Computed properties of CaIrP (Pmc21)

This crystal was derived from CaPtP (Pmc21) by replacing Pt by Ir.

How was it computed?
Structure relaxed by r2SCAN in our DFT code. Relaxed separately: the hybrid HSE06 (our DFT code), PBEsol (our DFT code) and the machine-learned potential PET-OMat-S.

Computing times, on virtual CPUs of a shared AMD EPYC server
Method | k-points | One run
r2SCAN (our DFT code) | 7×4×5 | 96 s on 1 CPU
r2SCAN (VASP) | 7×4×5 | not given
PBEsol (our DFT code) | 7×4×5 | 75 s on 1 CPU
r2SCAN (our DFT code, second run) | 7×4×5 | 72 s on 1 CPU
HSE06 (our DFT code) | 7×4×5 | 75 s on 6 CPUs
HSE03 (our DFT code) | 7×4×5 | 70 s on 6 CPUs
PET-OMat-S | n/a | under 1 s on 1 CPU
One run is the wall time to compute the 12-atom cell from scratch, at fixed geometry with those k-points, plus any analysis of its bands, orbitals and charges, which differs between methods.

The formation energy's elemental references include orthorhombic P. HSE06 tends to make a metal's bands too wide and its moments too large, so a GGA is often nearer to measurement. The density of states is a broadened average over interpolated bands, and can be 20% or more from the value at the Fermi level itself.

Where are the atoms?
data_CaIrP
_symmetry_space_group_name_H-M 'Pmc21'
_symmetry_Int_Tables_number 26
_cell_length_a 4.406
_cell_length_b 8.087
_cell_length_c 6.528
_cell_angle_alpha 90
_cell_angle_beta 90
_cell_angle_gamma 90
loop_
_atom_site_label
_atom_site_fract_x
_atom_site_fract_y
_atom_site_fract_z
P1 0.5 0.1197 0.6819
P2 0.5 0.4225 0.251
Ca1 0 0.0948 0.0104
Ca2 0 0.6297 0.0598
Ir1 0.5 0.1541 0.3229
Ir2 0.5 0.6602 0.4245

What does the calculation predict?
Method | Formation energy (eV/atom) | Volume per atom (Å³) | Bulk modulus (GPa) | Density of states within 0.4 eV of E_F (states/eV per atom)
r2SCAN | −1.068 | 19.38 | n/a | 0.53
HSE06 | −1.028 | 19.36 | n/a | 0.44
PBEsol | −0.944 | 19.01 | n/a | 0.56
PET-OMat-S | −0.943 | 19.72 | 96 | n/a

It has no band gap in r2SCAN. It has none in HSE06 or HSE03 either.

What is known of its stability?
At 0 K, PET-OMat-S finds no imaginary vibration in a supercell of 48 atoms.